Relaxed structures: Zr6P2O

One point defect at a time was put into Zr6P2O: P vacancy; Zr vacancy (15-fold site). The perfect cell has 27 atoms. Its lattice was held, and the atoms relaxed.

Zr6P2O (C2/m), relaxed in PBEsol (Quantum ESPRESSO):
{"group": "C2/m", "cell": {"a": 10.658, "b": 3.507, "c": 8.303, "beta": 92.11}, "sites": [["O", "2d", 0, 0.5, 0.5], ["P", "4i", 0.2472, 0.5, 0.751], ["Zr", "4i", 0.0624, 0.5, 0.2459], ["Zr", "4i", 0.137, 0, 0.5488], ["Zr", "4i", 0.1402, 0, 0.9418]]}

A neutral P vacancy in Zr6P2O (C2/m), 27-atom cell, relaxed in PBEsol (Quantum ESPRESSO):
26
Lattice="5.3289 -5.2608 -0.0077 -5.3289 -5.2608 0.0077 0.2944 0 -8.2979" pbc="T T T"
Zr -1.219 -7.041 -7.828
Zr 4.162 -5.261 -7.772
Zr -1.219 -3.481 -7.828
Zr 0.905 -8.751 -6.254
Zr 0.905 -1.771 -6.254
P 2.905 -7.01 -6.242
P -2.397 -5.261 -6.239
Zr 0.885 -5.261 -6.24
P 2.905 -3.512 -6.242
Zr 4.061 -5.261 -4.604
Zr -1.309 -7.039 -4.544
Zr -1.309 -3.483 -4.544
O 0.154 -8.755 -4.157
O 0.154 -1.767 -4.157
O 0.123 -5.261 -4.13
Zr 1.562 -6.968 -3.724
Zr -3.759 -5.261 -3.718
Zr 1.562 -3.554 -3.724
P -2.636 -7.074 -2.063
Zr -0.702 -5.261 -2.061
P -2.636 -3.447 -2.063
Zr -0.543 -8.74 -2.014
Zr -0.543 -1.781 -2.014
Zr 1.531 -6.87 -0.528
Zr -3.807 -5.261 -0.482
Zr 1.531 -3.652 -0.528

A neutral Zr vacancy (15-fold site) in Zr6P2O (C2/m), 27-atom cell, relaxed in PBEsol (Quantum ESPRESSO):
26
Lattice="5.3289 -5.2608 -0.0077 -5.3289 -5.2608 0.0077 0.2944 0 -8.2979" pbc="T T T"
Zr -1.206 -6.933 -7.873
Zr -1.206 -3.589 -7.873
Zr 4.116 -5.261 -7.829
Zr 0.856 -8.719 -6.255
Zr 0.856 -1.803 -6.255
P 2.981 -7.054 -6.237
P -2.473 -5.261 -6.227
Zr 0.973 -5.261 -6.247
P 2.981 -3.467 -6.237
Zr -1.294 -6.948 -4.514
Zr 4.058 -5.261 -4.549
Zr -1.294 -3.574 -4.514
O 0.157 -5.261 -4.218
O 0.141 -8.721 -4.13
O 0.141 -1.801 -4.13
Zr -3.788 -5.261 -3.762
Zr 1.57 -6.955 -3.714
Zr 1.57 -3.567 -3.714
P -2.668 -7.006 -2.058
P 2.788 -5.261 -2.079
P -2.668 -3.515 -2.058
Zr -0.589 -8.765 -2.041
Zr -0.589 -1.756 -2.041
Zr 1.502 -6.937 -0.481
Zr -3.848 -5.261 -0.467
Zr 1.502 -3.585 -0.481
